Relaxed structures: MgO

The outermost plane of Mg on both faces of a (001) film of MgO was replaced by Ni, Cu or Ge. The film has 10 atoms in its cell. They relaxed, at the in-plane lattice that an earlier step gave it.

A (001) film of MgO, about 10 Å thick, relaxed in PBEsol (GPAW):
10
Lattice="2.9826 0 0 0 2.9826 0 0 0 21.44" pbc="T T F"
O 0 0 6.475
Mg 1.491 1.491 6.522
Mg 0 0 8.605
O 1.491 1.491 8.613
O 0 0 10.72
Mg 1.491 1.491 10.72
Mg 0 0 12.835
O 1.491 1.491 12.827
Mg 1.491 1.491 14.918
O 0 0 14.965

A (001) film of MgO, about 10 Å thick, relaxed in WC (SIESTA):
10
Lattice="2.9826 0 0 0 2.9826 0 0 0 21.44" pbc="T T F"
O 0 0 6.446
Mg 1.491 1.491 6.492
Mg 0 0 8.589
O 1.491 1.491 8.598
O 0 0 10.72
Mg 1.491 1.491 10.72
O 1.491 1.491 12.842
Mg 0 0 12.851
Mg 1.491 1.491 14.947
O 0 0 14.994

A (001) film of MgO, about 10 Å thick, with Ni for the outermost Mg, spin-polarized, relaxed in PBEsol (GPAW):
10
Lattice="2.9826 0 0 0 2.9826 0 0 0 21.4914" pbc="T T F"
O 0 0 6.541
Ni 1.491 1.491 6.591
Mg 0 0 8.604
O 1.491 1.491 8.648
O 0 0 10.746
Mg 1.491 1.491 10.746
O 1.491 1.491 12.843
Mg 0 0 12.888
Ni 1.491 1.491 14.9
O 0 0 14.95

A (001) film of MgO, about 10 Å thick, with Ni for the outermost Mg, spin-polarized, relaxed in WC (SIESTA):
10
Lattice="2.9826 0 0 0 2.9826 0 0 0 21.4914" pbc="T T F"
O 0 0 6.52
Ni 1.491 1.491 6.573
Mg 0 0 8.588
O 1.491 1.491 8.633
O 0 0 10.746
Mg 1.491 1.491 10.746
Mg 0 0 12.904
O 1.491 1.491 12.858
Ni 1.491 1.491 14.919
O 0 0 14.971

A (001) film of MgO, about 10 Å thick, with Cu for the outermost Mg, relaxed in PBEsol (GPAW):
10
Lattice="2.9826 0 0 0 2.9826 0 0 0 21.4914" pbc="T T F"
O 0 0 6.479
Cu 1.491 1.491 6.462
Mg 0 0 8.604
O 1.491 1.491 8.647
O 0 0 10.746
Mg 1.491 1.491 10.746
O 1.491 1.491 12.844
Mg 0 0 12.888
O 0 0 15.012
Cu 1.491 1.491 15.03

A (001) film of MgO, about 10 Å thick, with Cu for the outermost Mg, relaxed in WC (SIESTA):
10
Lattice="2.9826 0 0 0 2.9826 0 0 0 21.4914" pbc="T T F"
O 0 0 6.473
Cu 1.491 1.491 6.455
Mg 0 0 8.587
O 1.491 1.491 8.632
O 0 0 10.746
Mg 1.491 1.491 10.746
Mg 0 0 12.904
O 1.491 1.491 12.86
O 0 0 15.018
Cu 1.491 1.491 15.037

A (001) film of MgO, about 10 Å thick, with Ge for the outermost Mg, relaxed in PBEsol (GPAW):
10
Lattice="2.9826 0 0 0 2.9826 0 0 0 21.4914" pbc="T T F"
Ge 1.491 1.491 6.188
O 0 0 6.656
Mg 0 0 8.644
O 1.491 1.491 8.608
O 0 0 10.746
Mg 1.491 1.491 10.746
Mg 0 0 12.847
O 1.491 1.491 12.883
O 0 0 14.835
Ge 1.491 1.491 15.303

A (001) film of MgO, about 10 Å thick, with Ge for the outermost Mg, relaxed in WC (SIESTA):
10
Lattice="2.9826 0 0 0 2.9826 0 0 0 21.4914" pbc="T T F"
Ge 1.491 1.491 6.138
O 0 0 6.634
Mg 0 0 8.631
O 1.491 1.491 8.595
O 0 0 10.746
Mg 1.491 1.491 10.746
Mg 0 0 12.86
O 1.491 1.491 12.896
O 0 0 14.858
Ge 1.491 1.491 15.354
